Relaxed structures: LaPt2GeSn

A uniaxial stress strained LaPt2GeSn along [001]. Positive strain is tensile. Indices refer to the conventional cell of the ordered crystal (Pmm2). On the tetragonal axes of the simpler crystal in which Sn and Ge aren't told apart, [001] is of the type <001>. The atoms and the rest of the lattice relaxed, so that the only stress is the imposed one.

LaPt2GeSn (Pmm2), -3% uniaxial strain along [001], relaxed in PBEsol (GPAW):
{"group": "Pmm2", "cell": {"a": 4.528, "b": 4.542, "c": 10.034}, "sites": [["Ge", "1a", 0, 0, 0.5048], ["Ge", "1b", 0, 0.5, 0.8751], ["La", "1b", 0, 0.5, 0.2523], ["La", "1c", 0.5, 0, 0.7504], ["Pt", "1a", 0, 0, 0.9877], ["Pt", "1b", 0, 0.5, 0.6311], ["Pt", "1c", 0.5, 0, 0.3815], ["Pt", "1d", 0.5, 0.5, 0.9877], ["Sn", "1c", 0.5, 0, 0.1252], ["Sn", "1d", 0.5, 0.5, 0.5042]]}

LaPt2GeSn (Pmm2), -1.5% uniaxial strain along [001], relaxed in PBEsol (GPAW):
{"group": "Pmm2", "cell": {"a": 4.499, "b": 4.509, "c": 10.189}, "sites": [["Ge", "1a", 0, 0, 0.5047], ["Ge", "1b", 0, 0.5, 0.8734], ["La", "1b", 0, 0.5, 0.2525], ["La", "1c", 0.5, 0, 0.7517], ["Pt", "1a", 0, 0, 0.9875], ["Pt", "1b", 0, 0.5, 0.6328], ["Pt", "1c", 0.5, 0, 0.3795], ["Pt", "1d", 0.5, 0.5, 0.9875], ["Sn", "1c", 0.5, 0, 0.126], ["Sn", "1d", 0.5, 0.5, 0.5044]]}

LaPt2GeSn (Pmm2), +1.5% uniaxial strain along [001], relaxed in PBEsol (GPAW):
{"group": "Pmm2", "cell": {"a": 4.438, "b": 4.443, "c": 10.5}, "sites": [["Ge", "1a", 0, 0, 0.5047], ["Ge", "1b", 0, 0.5, 0.8702], ["La", "1b", 0, 0.5, 0.2529], ["La", "1c", 0.5, 0, 0.7543], ["Pt", "1a", 0, 0, 0.9872], ["Pt", "1b", 0, 0.5, 0.636], ["Pt", "1c", 0.5, 0, 0.3755], ["Pt", "1d", 0.5, 0.5, 0.9869], ["Sn", "1c", 0.5, 0, 0.1278], ["Sn", "1d", 0.5, 0.5, 0.5046]]}

LaPt2GeSn (Pmm2), +3% uniaxial strain along [001], relaxed in PBEsol (GPAW):
{"group": "Pmm2", "cell": {"a": 4.408, "b": 4.412, "c": 10.655}, "sites": [["Ge", "1a", 0, 0, 0.5047], ["Ge", "1b", 0, 0.5, 0.8691], ["La", "1b", 0, 0.5, 0.2533], ["La", "1c", 0.5, 0, 0.7553], ["Pt", "1a", 0, 0, 0.9868], ["Pt", "1b", 0, 0.5, 0.6377], ["Pt", "1c", 0.5, 0, 0.3735], ["Pt", "1d", 0.5, 0.5, 0.9865], ["Sn", "1c", 0.5, 0, 0.1284], ["Sn", "1d", 0.5, 0.5, 0.5047]]}

LaPt2GeSn (Pmm2), +3% uniaxial strain along [001], other dimensions held, relaxed in PBEsol (GPAW):
{"group": "Pmm2", "cell": {"a": 4.467, "b": 4.477, "c": 10.655}, "sites": [["Ge", "1a", 0, 0, 0.5048], ["Ge", "1b", 0, 0.5, 0.8705], ["La", "1b", 0, 0.5, 0.2527], ["La", "1c", 0.5, 0, 0.7558], ["Pt", "1a", 0, 0, 0.9865], ["Pt", "1b", 0, 0.5, 0.6368], ["Pt", "1c", 0.5, 0, 0.3746], ["Pt", "1d", 0.5, 0.5, 0.9867], ["Sn", "1c", 0.5, 0, 0.127], ["Sn", "1d", 0.5, 0.5, 0.5046]]}
